Relaxed structures: Al3InN4

One point defect at a time was put into Al3InN4: Al vacancy; In vacancy; O interstitial. The perfect cell has 32 atoms. Its lattice was held, and the atoms relaxed.

A neutral Al vacancy in Al3InN4 (Pm-3m), 32-atom cell, relaxed in LDA (VASP):
{"group": "I4/mmm", "cell": {"a": 8.448, "c": 8.448}, "sites": [["Al", "2a", 0, 0, 0], ["Al", "4c", 0, 0.5, 0], ["Al", "16n", 0, 0.246, 0.2543], ["In", "8h", 0.2453, 0.2453, 0.5], ["N", "4d", 0, 0.5, 0.25], ["N", "4e", 0, 0, 0.2322], ["N", "8f", 0.25, 0.25, 0.25], ["N", "8i", 0, 0.2498, 0], ["N", "8j", 0, 0.2733, 0.5]]}

A neutral In vacancy in Al3InN4 (Pm-3m), 32-atom cell, relaxed in LDA (VASP):
{"group": "Im-3m", "cell": {"a": 8.448}, "sites": [["Al", "24h", 0, 0.2416, 0.2416], ["In", "6b", 0, 0, 0.5], ["N", "8c", 0.25, 0.25, 0.25], ["N", "12d", 0, 0.25, 0.5], ["N", "12e", 0, 0, 0.2489]]}

A neutral O interstitial in Al3InN4 (Pm-3m), 32-atom cell, relaxed in LDA (VASP):
{"group": "R3m", "cell": {"a": 11.947, "c": 7.316}, "sites": [["Al", "9b", 0.0875, 0.175, 0.6693], ["Al", "9b", 0.1762, 0.0881, 0.3117], ["Al", "18c", 0.0005, 0.2487, 0.9936], ["In", "3a", 0, 0, 0.9898], ["In", "9b", 0.1673, 0.3345, 0.3261], ["N", "3a", 0, 0, 0.5882], ["N", "9b", 0.0018, 0.5009, 0.4929], ["N", "9b", 0.0862, 0.1724, 0.1491], ["N", "9b", 0.1763, 0.0881, 0.8442], ["N", "18c", 0.0879, 0.4201, 0.1563], ["O", "3a", 0, 0, 0.3926]]}
